CsH3Cd2S2O10 (C2/m)

This crystal was modelled from KH3Cu2S2O10 (C2/m) by replacing K by Cs, then replacing Cu by Cd.

How was it computed?
PBEsol: plane-wave DFT (VASP), gave the structure
HSE06: hybrid DFT (Quantum ESPRESSO), at the PBEsol geometry
SevenNet-0: machine-learned potential, relaxed for itself

Computing times, on virtual CPUs of a shared Intel Xeon server
Method | k-points | One run
PBEsol (VASP) | 4×4×3 | not given
r2SCAN (VASP) | 4×4×3 | not given
HLE17 (VASP) | 4×4×3 | not given
r2SCANh (VASP) | 2×2×2 | not given
HSE06 (Quantum ESPRESSO) | 2×2×2 | 6.3 min on 16 CPUs
HSE06+BSE (VASP) | 5×5×3 | not given
SevenNet-0 | n/a | under 1 s on 1 CPU
One run is the wall time to compute the 18-atom cell from scratch, at fixed geometry with those k-points, plus any analysis of its bands, orbitals and charges, which differs between methods. The time of a method with +BSE in its name includes its semilocal bands and screening, but not the run whose gap it borrows.

The cell's proportions changed by 28% as it relaxed. The formation energy's elemental references include the S8 molecule.

Where are the atoms?
data_CsH3Cd2S2O10
_symmetry_space_group_name_H-M 'C2/m'
_symmetry_Int_Tables_number 12
_cell_length_a 9.356
_cell_length_b 6.983
_cell_length_c 7.617
_cell_angle_alpha 90
_cell_angle_beta 113.04
_cell_angle_gamma 90
loop_
_atom_site_label
_atom_site_fract_x
_atom_site_fract_y
_atom_site_fract_z
H1 0 0 0.5
H2 0.1778 0 0.7238
O1 0.1406 0 0.5834
O2 0.3201 0 0.0105
O3 0.3086 0 0.3249
O4 0.0121 0.3239 0.2711
S1 0.4152 0 0.2152
Cs1 0 0 0
Cd1 0.25 0.25 0.5

What is known of its stability?
At 0 K, PBEsol finds it unstable, with imaginary vibration at the zone centre (down to 38i cm⁻¹).

What does the calculation predict?
Property | Method and value
Band gap (eV) | PBEsol gives 3.23, HSE06 gives 4.96
Formation energy (eV/atom) | PBEsol gives −1.472, SevenNet-0 gives −1.415
Volume per atom (Å³) | PBEsol gives 12.72, SevenNet-0 gives 14.76
Bulk modulus (GPa) | PBEsol gives 36, SevenNet-0 gives 16
Harmonic-mean electron mass (m_e) | PBEsol gives 0.482
Harmonic-mean hole mass (m_e) | PBEsol gives 2.32

In PBEsol the gap is indirect; the valence edge is mainly O p; the conduction edge is mainly Cd s and O s. Excitons were added by the Bethe-Salpeter equation (HSE06+BSE, in VASP), on PBEsol bands moved rigidly to the gap of HSE06. In tests, such excitons' binding energies lay up to 35% above those of published calculations. The ions are held still. In a polar crystal their screening weakens the real binding, at times severalfold if it is well under 1 eV. The equation's k-mesh and limited bands can put its refractive index 5% off, or 10% near the absorption edge. HSE06's gap is often 1 to 3 eV too narrow in a wide-gap crystal, and about 1 eV in a thin film, which puts the excitons too low by as much, and an index up to 15% too high. In HSE06+BSE, the lowest direct exciton's binding energy is 0.83 eV and the mean refractive index at 589 nm is 1.75. The binding energy counts from the smallest direct gap, and that exciton is dark or weak.